Relaxed structures: Pb3SnSe4

In Pb3SnSe4, every Se atom was replaced by S or Te. Each began in the structure of Pb3SnSe4, and the atoms and the lattice relaxed within its symmetry.

Pb3SnSe4 (R-3m), relaxed in optB88-vdW (VASP):
{"group": "R-3m", "cell": {"a": 4.36, "c": 42.739}, "sites": [["Pb", "3a", 0, 0, 0], ["Pb", "6c", 0, 0, 0.2491], ["Se", "6c", 0, 0, 0.1266], ["Se", "6c", 0, 0, 0.3755], ["Sn", "3b", 0, 0, 0.5]]}

Pb3SnTe4 (R-3m), relaxed in optB88-vdW (VASP):
{"group": "R-3m", "cell": {"a": 4.609, "c": 45.174}, "sites": [["Pb", "3a", 0, 0, 0], ["Pb", "6c", 0, 0, 0.2491], ["Sn", "3b", 0, 0, 0.5], ["Te", "6c", 0, 0, 0.1266], ["Te", "6c", 0, 0, 0.3755]]}

Pb3SnTe4 (R-3m), relaxed in HSE06 (our DFT code):
{"group": "R-3m", "cell": {"a": 4.577, "c": 44.927}, "sites": [["Pb", "3a", 0, 0, 0], ["Pb", "6c", 0, 0, 0.2489], ["Sn", "3b", 0, 0, 0.5], ["Te", "6c", 0, 0, 0.1268], ["Te", "6c", 0, 0, 0.3755]]}

Pb3SnS4 (R-3m), held on the lattice of Pb3SnSe4, relaxed in r2SCAN (our DFT code):
{"group": "R-3m", "cell": {"a": 4.339, "c": 42.572}, "sites": [["Pb", "3a", 0, 0, 0], ["Pb", "6c", 0, 0, 0.249], ["S", "6c", 0, 0, 0.1266], ["S", "6c", 0, 0, 0.3755], ["Sn", "3b", 0, 0, 0.5]]}

Pb3SnS4 (R-3m), held on the lattice of Pb3SnSe4, relaxed in PBEsol (our DFT code):
{"group": "R-3m", "cell": {"a": 4.286, "c": 42.03}, "sites": [["Pb", "3a", 0, 0, 0], ["Pb", "6c", 0, 0, 0.249], ["S", "6c", 0, 0, 0.1267], ["S", "6c", 0, 0, 0.3755], ["Sn", "3b", 0, 0, 0.5]]}

Pb3SnS4 (R-3m), held on the lattice of Pb3SnSe4, relaxed in HSE06 (our DFT code):
{"group": "R-3m", "cell": {"a": 4.336, "c": 42.528}, "sites": [["Pb", "3a", 0, 0, 0], ["Pb", "6c", 0, 0, 0.2491], ["S", "6c", 0, 0, 0.1266], ["S", "6c", 0, 0, 0.3755], ["Sn", "3b", 0, 0, 0.5]]}
